Relaxed structures: NdPt2SiGe

Shear strain was applied to NdPt2SiGe between [001] and [100]. The strain is the decrease of the right angle between them, in hundredths of a radian. Only the atoms relaxed in the strained cells.

NdPt2SiGe (I4mm), spin-polarized, unstable to distortion according to a learned potential, relaxed in PBEsol (VASP):
{"group": "I4mm", "cell": {"a": 4.189, "c": 10.186}, "sites": [["Ge", "2a", 0, 0, 0.3863], ["Nd", "2a", 0, 0, 0.9999], ["Pt", "4b", 0, 0.5, 0.2446], ["Si", "2a", 0, 0, 0.6245]]}

NdPt2SiGe (I4mm), +1.2% shear strain between [001] and [100], spin-polarized, relaxed in PBEsol (VASP):
{"group": "Cm", "cell": {"a": 10.968, "b": 4.189, "c": 4.189, "beta": 111.77}, "sites": [["Ge", "2a", 0.3863, 0, 0.3864], ["Nd", "2a", 0.4999, 0.5, 0.0001], ["Pt", "2a", 0.2446, 0, 0.7479], ["Pt", "2a", 0.2447, 0.5, 0.2413], ["Si", "2a", 0.1246, 0.5, 0.6243]]}

NdPt2SiGe (I4mm), +2.4% shear strain between [001] and [100], spin-polarized, relaxed in PBEsol (VASP):
{"group": "Cm", "cell": {"a": 10.922, "b": 4.189, "c": 4.19, "beta": 111.18}, "sites": [["Ge", "2a", 0.3863, 0, 0.3853], ["Nd", "2a", 0.4999, 0.5, 0.0002], ["Pt", "2a", 0.2446, 0, 0.749], ["Pt", "2a", 0.2447, 0.5, 0.24], ["Si", "2a", 0.1246, 0.5, 0.6255]]}

NdPt2SiGe (I4mm), +3.6% shear strain between [001] and [100], spin-polarized, relaxed in PBEsol (VASP):
{"group": "Cm", "cell": {"a": 10.876, "b": 4.189, "c": 4.19, "beta": 110.58}, "sites": [["Ge", "2a", 0.3863, 0, 0.3849], ["Nd", "2a", 0.4999, 0.5, 0.0003], ["Pt", "2a", 0.2445, 0, 0.7509], ["Pt", "2a", 0.2447, 0.5, 0.2378], ["Si", "2a", 0.1246, 0.5, 0.626]]}
